Crystal record: Cd3ZnSeTe3 (Pmm2)

The starting structure is that of CdTe (F-43m), with 1/4 of the Cd replaced by Zn and 1/4 of the Te replaced by Se in one ordered arrangement.

Method
The geometry is from r2SCAN (our DFT code, 500 eV cutoff) under symmetry constraints. Single-point runs followed with the hybrid HSE06 (VASP).

Computing times, on virtual CPUs of a shared AMD EPYC server
Method | k-points | One run
r2SCAN (our DFT code) | 6×3×4 | 80 s on 1 CPU
GLLB-SC (GPAW) | 6×3×4 | not given
OFR2 (VASP) | 6×3×4 | not given
HSE06 (VASP) | 3×2×2 | not given
RS-DDH (VASP) | 3×2×2 | not given
One run is the wall time to compute the 8-atom cell from scratch, at fixed geometry with those k-points, plus any analysis of its bands, orbitals and charges, which differs between methods. One run of RS-DDH (VASP) leaves out the run for its permittivity.

Spin-orbit coupling is left out of the properties listed below, though the crystal holds Te. For the thermal conductivity, force constants were fitted to randomly displaced supercells, with k-meshes of their own, for the phonons' Boltzmann equation with three-phonon, four-phonon and isotope scattering. The crystal is perfect, ordered and at its 0 K volume, and conduction and scattering by electrons are left out. With r2SCAN or PBEsol, half of about 90 measured crystals came within a fifth and nine in ten within a factor of 2, not counting the softest and most anharmonic, for which no value is given. A random alloy can conduct several times less than an ordered one, and tens of times less if its masses differ widely. A learned potential lacks long-range dipole forces, and is typically 10 to 25% from DFT.

Structure
data_Cd3ZnSeTe3
_symmetry_space_group_name_H-M 'Pmm2'
_symmetry_Int_Tables_number 25
_cell_length_a 4.475
_cell_length_b 8.959
_cell_length_c 6.357
_cell_angle_alpha 90
_cell_angle_beta 90
_cell_angle_gamma 90
loop_
_atom_site_label
_atom_site_fract_x
_atom_site_fract_y
_atom_site_fract_z
Zn1 0 0 0.0087
Se1 0.5 0.5 0.7423
Cd1 0 0.5 0.9748
Cd2 0.5 0.2528 0.509
Te1 0 0.2453 0.2393
Te2 0.5 0 0.7776

Stability
At 0 K, r2SCAN finds no imaginary vibration at the zone centre.

Properties
Method | Band gap (eV) | Formation energy (eV/atom) | Volume per atom (Å³) | Mean lattice thermal conductivity at 300 K (W/(m K))
r2SCAN | 1.11 | −0.607 | 31.86 | 4.64
HSE06 | 1.53 | n/a | n/a | n/a

In r2SCAN the gap is direct; the valence edge is mainly Te p; the conduction edge is mainly Cd s and Te s. Local-orbital PBEsol in the program SIESTA disagrees on the formation energy, giving −0.354 eV/atom. OptB88-vdW in the program Quantum ESPRESSO disagrees on the band gap, giving 0.50 eV.